Ac2SeTeBr2 (P-3m1)

Ac2SeTeBr2 was modelled from Ac2SeTeF2 (P-3m1) by replacing F by Br.

Method
The geometry is from HSE06 (VASP, 520 eV cutoff) under symmetry constraints. Values from r2SCAN (VASP) and the machine-learned potential SevenNet-l3i5 follow a separate relaxation.

Computing times, on virtual CPUs of a shared Intel Xeon server
Method | k-points | One run
HSE06 (VASP) | 3×3×2 | 7 min on 2 CPUs
r2SCAN (VASP) | 6×6×3 | 7.2 min on 1 CPU
TASK (VASP) | 6×6×3 | 4.3 min on 1 CPU
r2SCAN+rVV10 (VASP) | 6×6×3 | 4.6 min on 4 CPUs
M06-SX (VASP) | 3×3×2 | 2.3 min on 16 CPUs
SevenNet-l3i5 | n/a | under 1 s on 1 CPU
One run is the wall time to compute the 6-atom cell from scratch, at fixed geometry with those k-points, plus any analysis of its bands, orbitals and charges, which differs between methods. Semilocal runs correct the energies, forces and stresses of HSE06 (VASP) and M06-SX (VASP) for a coarse k-mesh, and a single run's time leaves them out.

The cell's proportions changed by 34% as it relaxed. A machine-learned potential finds that this structure, once disturbed, distorts and gains at least 261 meV per atom. Spin-orbit coupling is left out of the properties listed below, though the crystal holds Ac and Te. The formation energy's elemental references include the Br2 molecule. The HSE06 k-mesh is coarse, which can put its gap about 0.1 eV off.

Structure
The crystal is trigonal (P-3m1). Its primitive cell in fractional coordinates:
a, b, c = 5.242, 5.242, 7.948 Å; α, β, γ = 90°, 90°, 120°
Br 0.3333 0.6667 0.701
Br 0.6667 0.3333 0.299
Se 0 0 0.5
Te 0 0 0
Ac 0.3333 0.6667 0.2779
Ac 0.6667 0.3333 0.7221

Stability
At 0 K, HSE06 finds it unstable against strain.

Properties
Band gap (eV): HSE06 gives 1.29, r2SCAN gives 1.05
Formation energy (eV/atom): HSE06 gives −1.924, r2SCAN gives −2.030, SevenNet-l3i5 gives −1.770
Volume per atom (Å³): HSE06 gives 31.52, r2SCAN gives 32.02, SevenNet-l3i5 gives 32.02
Harmonic-mean electron mass (m_e): r2SCAN gives 0.337
Harmonic-mean hole mass (m_e): r2SCAN gives 0.39
Highest TO phonon at Γ (cm⁻¹): SevenNet-l3i5 gives 163

In HSE06 the gap is direct; the valence edge is mainly Te p and Se p. PBEsol in the program VASP disagrees on the band gap, giving 0.39 eV. TASK in the program VASP disagrees on the band gap, giving 1.87 eV.